KAg3ClF5 (Pm)

This crystal was modelled from KAg3Cl6 (Cmmm) by replacing 83.3% of the Cl by F in an ordered pattern.

We optimised the atoms and lattice with plane-wave r2SCAN in VASP, keeping the symmetry. For comparison we relaxed it with PBEsol (VASP) and the machine-learned potential PET-MAD-S 1.6.

Computing times, on virtual CPUs of a shared Intel Xeon server
Method | k-points | One run
r2SCAN (VASP) | 4×4×7 | 4.2 min on 6 CPUs
PBEsol (VASP) | 4×4×7 | 4.1 min on 2 CPUs
HLE17 (VASP) | 4×4×7 | 10 min on 2 CPUs
PET-MAD-S 1.6 | n/a | under 1 s on 1 CPU
One run is the wall time to compute the 10-atom cell from scratch, at fixed geometry with those k-points, plus any analysis of its bands, orbitals and charges, which differs between methods.

A machine-learned potential finds that this structure, once disturbed, distorts and gains at least 16 meV per atom. The density of states is a broadened average over interpolated bands, and can be 20% or more from the value at the Fermi level itself.

Property | Method and value
Formation energy (eV/atom) | r2SCAN gives −1.503, PBEsol gives −1.309, PET-MAD-S 1.6 gives −1.496
Volume per atom (Å³) | r2SCAN gives 17.84, PBEsol gives 17.64, PET-MAD-S 1.6 gives 18.02
Density of states within 0.4 eV of E_F (states/eV per atom) | r2SCAN gives 0.41, PBEsol gives 0.43

It has no band gap in r2SCAN, and the states at the Fermi level are mainly Ag d and F p.

At 0 K, PET-MAD-S 1.6 finds it unstable, with imaginary vibration at the zone centre (down to 136i cm⁻¹).

Monoclinic, Pm (No. 6), with a = 6.978 Å, b = 3.711 Å, c = 7.440 Å, β = 112.2°
F 1b (0.838, 1/2, 0.172), 1b (0.167, 1/2, 0.804), 1a (0.817, 0, 0.581), 1a (0.186, 0, 0.455), 1a (0.571, 0, 0.822)
Cl 1a (0.448, 0, 0.196)
K 1a (0.980, 0, 0.980)
Ag 1a (0.502, 0, 0.523), 1b (0.991, 1/2, 0.491), 1b (0.502, 1/2, 0.978)